Relaxed structures: Ti2NP

In Ti2NP, every Ti atom was replaced by V, Zr, Sn or Hf. Each began in the structure of Ti2NP, and the atoms and the lattice relaxed within its symmetry.

Hf2NP (R-3m), held on the lattice of Ti2NP, relaxed in PBE (GPAW):
{"group": "R-3m", "cell": {"a": 3.181, "c": 16.993}, "sites": [["Hf", "6c", 0, 0, 0.2644], ["N", "3a", 0, 0, 0], ["P", "3b", 0, 0, 0.5]]}
